Relaxed structures: Ga2B3N5

One point defect at a time was put into Ga2B3N5: N vacancy (site 2 of 5); N vacancy (site 5 of 5); Ga vacancy (site 2 of 2). The perfect cell has 30 atoms. Its lattice was held, and the atoms relaxed.

Ga2B3N5 (Cm), relaxed in r2SCAN (VASP):
{"group": "Cm", "cell": {"a": 9.196, "b": 2.78, "c": 6.955, "beta": 117.78}, "sites": [["B", "2a", 0.0157, 0, 0.0298], ["B", "2a", 0.0887, 0.5, 0.3789], ["B", "2a", 0.2953, 0.5, 0.2037], ["Ga", "2a", 0.208, 0, 0.8086], ["Ga", "2a", 0.3926, 0, 0.593], ["N", "2a", 0.1015, 0.5, 0.6079], ["N", "2a", 0.2028, 0, 0.079], ["N", "2a", 0.2679, 0.5, 0.4075], ["N", "2a", 0.4374, 0, 0.8965], ["N", "2a", 0.4901, 0.5, 0.2452]]}

Ga2B3N5 (Cm), relaxed in PBEsol (Quantum ESPRESSO):
{"group": "Cm", "cell": {"a": 9.171, "b": 2.769, "c": 6.948, "beta": 117.76}, "sites": [["B", "2a", 0.0158, 0, 0.03], ["B", "2a", 0.0881, 0.5, 0.3778], ["B", "2a", 0.2958, 0.5, 0.2035], ["Ga", "2a", 0.208, 0, 0.8088], ["Ga", "2a", 0.3924, 0, 0.5936], ["N", "2a", 0.1013, 0.5, 0.6069], ["N", "2a", 0.2033, 0, 0.0798], ["N", "2a", 0.2673, 0.5, 0.4067], ["N", "2a", 0.4383, 0, 0.8979], ["N", "2a", 0.4898, 0.5, 0.2452]]}

A neutral N vacancy (site 2 of 5) in Ga2B3N5 (Cm), 30-atom cell, spin-polarized, relaxed in r2SCAN (VASP):
29
Lattice="-4.598 -4.1693 -0.0389 -4.598 4.1693 -0.0389 3.2941 0 -6.126" pbc="T T T"
B -1.253 -1.394 -6.009
B -5.841 0 -6.02
B -1.253 1.394 -6.009
N -4.293 0 -5.721
N 0.281 -1.393 -5.628
N 0.281 1.393 -5.628
B -3.876 -1.397 -4.945
B 0.695 0 -4.861
B -3.876 1.397 -4.945
N -2.22 -1.381 -4.693
N -2.22 1.381 -4.693
N 2.378 0 -4.573
B -1.795 0 -4.031
B -1.726 -2.787 -3.807
B -1.726 2.787 -3.807
N -4.764 -1.371 -3.671
N -4.764 1.371 -3.671
N -0.302 0 -3.584
Ga -3.959 0 -2.597
Ga -4.268 -2.763 -2.517
Ga -4.268 2.763 -2.517
N -2.375 -2.693 -2.405
N -2.375 2.693 -2.405
Ga -6.61 0 -1.267
Ga -2.074 -1.214 -1.174
Ga -2.074 1.214 -1.174
N -4.834 -2.781 -0.662
N -4.801 0 -0.724
N -4.834 2.781 -0.662

A neutral N vacancy (site 2 of 5) in Ga2B3N5 (Cm), 30-atom cell, spin-polarized, relaxed in PBEsol (Quantum ESPRESSO):
29
Lattice="-4.5854 -4.1538 -0.0376 -4.5854 4.1538 -0.0376 3.2867 0 -6.121" pbc="T T T"
B -1.247 -1.386 -6.001
B -5.826 0 -6.01
B -1.247 1.386 -6.001
N -4.278 0 -5.71
N 0.284 -1.387 -5.619
N 0.284 1.387 -5.619
B -3.859 -1.391 -4.941
B 0.701 0 -4.858
B -3.859 1.391 -4.941
N -2.216 -1.377 -4.684
N -2.216 1.377 -4.684
N 2.368 0 -4.572
B -1.789 0 -4.025
B -1.724 -2.774 -3.812
B -1.724 2.774 -3.812
N -4.754 -1.367 -3.674
N -4.754 1.367 -3.674
N -0.303 0 -3.586
Ga -3.947 0 -2.597
Ga -4.26 -2.752 -2.51
Ga -4.26 2.752 -2.51
N -2.366 -2.682 -2.409
N -2.366 2.682 -2.409
Ga -6.592 0 -1.265
Ga -2.068 -1.21 -1.174
Ga -2.068 1.21 -1.174
N -4.816 -2.769 -0.65
N -4.783 0 -0.714
N -4.816 2.769 -0.65

A neutral N vacancy (site 2 of 5) in Ga2B3N5 (Cm), 30-atom cell, spin-polarized, relaxed in HSE06 (VASP):
29
Lattice="-4.5801 -4.1506 -0.0379 -4.5801 4.1506 -0.0379 3.2824 0 -6.1022" pbc="T T T"
B -1.246 -1.387 -5.983
B -5.819 0 -5.993
B -1.246 1.387 -5.983
N -4.273 0 -5.696
N 0.282 -1.386 -5.603
N 0.282 1.386 -5.603
B -3.859 -1.39 -4.926
B -3.859 1.39 -4.926
B 0.693 0 -4.841
N -2.211 -1.377 -4.673
N -2.211 1.377 -4.673
N 2.367 0 -4.557
B -1.789 0 -4.011
B -1.722 -2.77 -3.798
B -1.722 2.77 -3.798
N -4.747 -1.366 -3.657
N -4.747 1.366 -3.657
N -0.301 0 -3.568
Ga -3.95 0 -2.595
Ga -4.251 -2.75 -2.509
Ga -4.251 2.75 -2.509
N -2.366 -2.68 -2.395
N -2.366 2.68 -2.395
Ga -6.581 0 -1.261
Ga -2.063 -1.216 -1.162
Ga -2.063 1.216 -1.162
N -4.812 -2.769 -0.658
N -4.777 0 -0.721
N -4.812 2.769 -0.658

A neutral N vacancy (site 5 of 5) in Ga2B3N5 (Cm), 30-atom cell, spin-polarized, relaxed in r2SCAN (VASP):
29
Lattice="-4.598 -4.1693 -0.0389 -4.598 4.1693 -0.0389 3.2941 0 -6.126" pbc="T T T"
B -1.246 -1.37 -5.973
B 3.05 0 -6.04
B -1.246 1.37 -5.973
N 0.317 -1.318 -5.683
N 0.317 1.318 -5.683
B -3.765 -1.566 -4.979
B -3.765 1.566 -4.979
B 0.687 0 -4.915
N -2.175 -1.426 -4.665
N 2.413 0 -4.655
N -2.175 1.426 -4.665
B -1.693 -2.796 -3.837
N -4.729 -1.373 -3.778
B -1.76 0 -3.818
N -4.729 1.373 -3.778
B -1.693 2.796 -3.837
N -0.201 0 -3.643
Ga -4.181 -2.778 -2.573
Ga -4.181 2.778 -2.573
Ga -4.331 0 -2.535
N -2.321 -2.851 -2.421
N -2.416 0 -2.438
N -2.321 2.851 -2.421
Ga -2.067 -1.433 -1.25
Ga -2.067 1.433 -1.25
N -4.823 -2.814 -0.683
Ga -6.831 0 -0.679
N -4.869 0 -0.654
N -4.823 2.814 -0.683

A neutral N vacancy (site 5 of 5) in Ga2B3N5 (Cm), 30-atom cell, spin-polarized, relaxed in PBEsol (Quantum ESPRESSO):
29
Lattice="-4.5854 -4.1538 -0.0376 -4.5854 4.1538 -0.0376 3.2867 0 -6.121" pbc="T T T"
B -1.242 -1.367 -5.971
B 3.057 0 -6.034
B -1.242 1.367 -5.971
N 0.318 -1.316 -5.676
N 0.318 1.316 -5.676
B -3.751 -1.563 -4.967
B -3.751 1.563 -4.967
B 0.699 0 -4.905
N -2.172 -1.417 -4.66
N 2.404 0 -4.651
N -2.172 1.417 -4.66
B -1.691 -2.788 -3.841
N -4.717 -1.364 -3.784
B -1.759 0 -3.823
N -4.717 1.364 -3.784
B -1.691 2.788 -3.841
N -0.202 0 -3.645
Ga -4.171 -2.766 -2.565
Ga -4.171 2.766 -2.565
Ga -4.326 0 -2.522
N -2.311 -2.845 -2.427
N -2.407 0 -2.438
N -2.311 2.845 -2.427
Ga -2.061 -1.432 -1.246
Ga -2.061 1.432 -1.246
N -4.803 -2.795 -0.672
Ga -6.822 0 -0.667
N -4.803 2.795 -0.672
N -4.856 0 -0.645

A neutral Ga vacancy (site 2 of 2) in Ga2B3N5 (Cm), 30-atom cell, spin-polarized, relaxed in r2SCAN (VASP):
29
Lattice="-4.598 -4.1693 -0.0389 -4.598 4.1693 -0.0389 3.2941 0 -6.126" pbc="T T T"
B -5.843 0 -6.058
B -1.246 -1.392 -5.948
B -1.246 1.392 -5.948
N -4.253 0 -5.763
N 0.302 -1.391 -5.643
N 0.302 1.391 -5.643
B -3.834 -1.34 -4.949
B 0.731 0 -4.866
B -3.834 1.34 -4.949
N -2.208 -1.38 -4.65
N -2.208 1.38 -4.65
N 2.395 0 -4.631
B -1.737 -2.821 -3.847
N -4.787 -1.388 -3.765
B -1.788 0 -3.787
N -4.787 1.388 -3.765
B -1.737 2.821 -3.847
N -0.19 0 -3.587
N -2.357 -2.778 -2.451
Ga -4.236 -2.686 -2.52
Ga -4.236 2.686 -2.52
N -2.357 2.778 -2.451
N -2.451 0 -2.428
Ga -6.531 0 -1.332
Ga -2.096 -1.363 -1.22
Ga -2.096 1.363 -1.22
N -4.846 -2.766 -0.675
N -4.846 2.766 -0.675
N -4.847 0 -0.511

A neutral Ga vacancy (site 2 of 2) in Ga2B3N5 (Cm), 30-atom cell, spin-polarized, relaxed in PBEsol (Quantum ESPRESSO) (doubtful):
29
Lattice="-4.5854 -4.1538 -0.0376 -4.5854 4.1538 -0.0376 3.2867 0 -6.121" pbc="T T T"
B -5.825 0 -6.065
B -1.245 -1.367 -5.944
B -1.245 1.367 -5.944
N -4.24 0 -5.776
N 0.301 -1.39 -5.617
N 0.301 1.39 -5.617
B -3.83 -1.321 -4.939
B 0.741 0 -4.862
B -3.83 1.321 -4.939
N -2.204 -1.371 -4.639
N 2.371 0 -4.639
N -2.204 1.371 -4.639
B -1.733 -2.818 -3.855
B -1.733 2.818 -3.855
N -4.782 -1.283 -3.751
B -1.78 0 -3.791
N -4.782 1.283 -3.751
N -0.189 0 -3.586
N -2.365 -2.764 -2.461
Ga -4.243 -2.631 -2.523
Ga -4.243 2.631 -2.523
N -2.365 2.764 -2.461
N -2.392 0 -2.406
Ga -6.478 0 -1.338
Ga -2.092 -1.368 -1.197
Ga -2.092 1.368 -1.197
N -4.828 -2.746 -0.666
N -4.828 2.746 -0.666
N -4.796 0 -0.535

A neutral Ga vacancy (site 2 of 2) in Ga2B3N5 (Cm), 30-atom cell, spin-polarized, relaxed in HSE06 (VASP):
29
Lattice="-4.5801 -4.1506 -0.0379 -4.5801 4.1506 -0.0379 3.2824 0 -6.1022" pbc="T T T"
B -5.817 0 -6.03
B -1.237 -1.395 -5.918
B -1.237 1.395 -5.918
N -4.231 0 -5.74
N 0.305 -1.388 -5.618
N 0.305 1.388 -5.618
B -3.811 -1.338 -4.938
B -3.811 1.338 -4.938
B 0.728 0 -4.845
N -2.197 -1.378 -4.63
N 2.386 0 -4.613
N -2.197 1.378 -4.63
B -1.74 -2.8 -3.839
N -4.769 -1.394 -3.757
B -1.783 0 -3.765
N -4.769 1.394 -3.757
B -1.74 2.8 -3.839
N -0.19 0 -3.571
Ga -4.215 -2.678 -2.506
Ga -4.215 2.678 -2.506
N -2.344 -2.765 -2.44
N -2.467 0 -2.417
N -2.344 2.765 -2.44
Ga -6.506 0 -1.327
Ga -2.089 -1.35 -1.218
Ga -2.089 1.35 -1.218
N -4.825 -2.752 -0.669
N -4.825 2.752 -0.669
N -4.828 0 -0.499
